Crystal record: ZrS5 (Cmcm)

ZrS5 was built from TiS5 (Cmcm) by replacing Ti by Zr.

How was it computed?
We optimised the atoms and lattice with plane-wave r2SCAN+D3(BJ) in VASP, keeping the symmetry. For comparison we relaxed it with rev-vdW-DF2 (VASP) and the machine-learned potential MACE-MPA-0+D3(BJ).

Computing times, on virtual CPUs of a shared Intel Xeon server
Method | k-points | One run
r2SCAN+D3(BJ) (VASP) | 8×8×3 | 5.7 min on 2 CPUs
rev-vdW-DF2 (VASP) | 8×8×3 | 2.6 min on 4 CPUs
r2SCAN (VASP) | 8×8×3 | 7.7 min on 2 CPUs
MACE-MPA-0+D3(BJ) | n/a | under 1 s on 1 CPU
One run is the wall time to compute the 12-atom cell from scratch, at fixed geometry with those k-points, plus any analysis of its bands, orbitals and charges, which differs between methods.

A machine-learned potential finds that this structure, once disturbed, distorts and gains at least 61 meV per atom. In a related crystal, the reflectance at 589 nm still moved on a denser k-mesh. The formation energy's elemental references include the S8 molecule. Optical values are for the mean permittivity over polarisations, from direct transitions, broadened by 0.1 eV or more, and lack excitons, local fields and phonons. They have a k-mesh of their own (12×12×4), which can leave them a few per cent off. In tests on known crystals, the index and extinction at 193 nm were typically 0.1 off, and at times 0.6.

Where are the atoms?
Orthorhombic, Cmcm (No. 63), with a = 3.504 Å, b = 13.141 Å, c = 11.569 Å
S 4c (0, 0.1852, 1/4), 8f (0, 0.7229, 0.0543), 8f (0, 0.4488, 0.1601)
Zr 4c (0, 0.1722, 3/4)

Zr has 8 S at 2.57 to 2.65 Å.

What is known of its stability?
At 0 K, MACE-MPA-0+D3(BJ) finds it unstable, with imaginary vibration at the zone centre (down to 209i cm⁻¹).

What does the calculation predict?
Property | Method and value
Formation energy (eV/atom) | r2SCAN+D3(BJ) gives −0.872, rev-vdW-DF2 gives −0.852, MACE-MPA-0+D3(BJ) gives −0.768
Volume per atom (Å³) | r2SCAN+D3(BJ) gives 22.20, rev-vdW-DF2 gives 22.14, MACE-MPA-0+D3(BJ) gives 22.73
Reflectance at 589 nm (%) | r2SCAN+D3(BJ) gives 31.7, rev-vdW-DF2 gives 37.6
Refractive index at 589 nm | r2SCAN+D3(BJ) gives 2.89, rev-vdW-DF2 gives 3.35
Extinction coefficient at 193 nm | r2SCAN+D3(BJ) gives 2.00, rev-vdW-DF2 gives 1.83

It has no band gap in r2SCAN+D3(BJ).